Y2Cr3Al (R-3m)

Y2Cr3Al was derived from Y2Fe3Al (R-3m) by replacing Fe by Cr.

Method
r2SCAN: meta-GGA DFT (VASP), gave the structure
PBEsol: plane-wave DFT (GPAW), relaxed for itself
PET-OMat-S: machine-learned potential, relaxed for itself
optPBE-vdW: plane-wave DFT (VASP), relaxed for itself

Computing times, on virtual CPUs of a shared Intel Xeon server
Method | k-points | One run
r2SCAN (VASP) | 6×6×6 | not given
PBEsol (GPAW) | 6×6×6 | 4.1 min on 8 CPUs
optPBE-vdW (VASP) | 6×6×6 | not given
PET-OMat-S | n/a | under 1 s on 1 CPU
PBEsol+DMFT (w2dynamics) | 10×10×10 | not given
One run is the wall time to compute the 12-atom cell from scratch, at fixed geometry with those k-points, plus any analysis of its bands, orbitals and charges, which differs between methods. DMFT's k-points and times are for primitive cells, which can have fewer atoms, and one run covers its bands and all the iterations of its loop.

A machine-learned potential finds that this structure, once disturbed, distorts and gains at least 8 meV per atom. The properties listed below are for a state with no moment on Cr. optPBE-vdW is a nonlocal van der Waals functional whose exchange was fitted to molecular dimers. The density of states is a broadened average over interpolated bands, and can be 20% or more from the value at the Fermi level itself. A review of the runs doubts the formation energy, volume per atom and density of states from r2SCAN (VASP), as a missing or small moment may come from starting with too little spin, or none.

Properties
Formation energy (eV/atom): r2SCAN gives 0.354, PBEsol gives 0.177, PET-OMat-S gives 0.136, optPBE-vdW gives 0.143
Volume per atom (Å³): r2SCAN gives 17.31, PBEsol gives 16.86, PET-OMat-S gives 18.59, optPBE-vdW gives 17.55
Bulk modulus (GPa): PET-OMat-S gives 63
Density of states within 0.4 eV of E_F (states/eV per atom): r2SCAN gives 1.29, PBEsol gives 1.37, optPBE-vdW gives 1.40

It has no band gap in r2SCAN, and the states at the Fermi level are mainly Cr d. Dynamical mean-field theory (PBEsol+DMFT in w2dynamics; U = 4.5 eV and J = 0.7 eV on Cr d) describes the paramagnet at 600 K. Such results depend on U and J. The paramagnet is a metal whose quasiparticles are damped, so its mass enhancement is rough. It has a mass enhancement of 1.9 and unscreened d moments of up to 1.2 μB.

Stability
At 0 K, PET-OMat-S finds it unstable, with imaginary vibration at the zone centre (down to 99i cm⁻¹). In r2SCAN it is unstable against its elements.

Structure
The crystal is trigonal (R-3m). Its 12-atom cell in extended XYZ format, in Å:
12
Lattice="2.5549 -4.4252 0 2.5549 4.4252 0 0 2.9502 9.1867" pbc="T T T"
Al 0 0 0
Al 2.555 1.475 4.593
Cr 2.555 2.95 2.297
Cr 1.277 0.738 2.297
Cr 3.832 0.738 2.297
Cr 2.555 0 6.89
Cr 3.832 2.213 6.89
Cr 1.277 2.213 6.89
Y 2.555 4.425 5.218
Y 2.555 4.425 8.562
Y 2.555 -1.475 0.624
Y 2.555 -1.475 3.969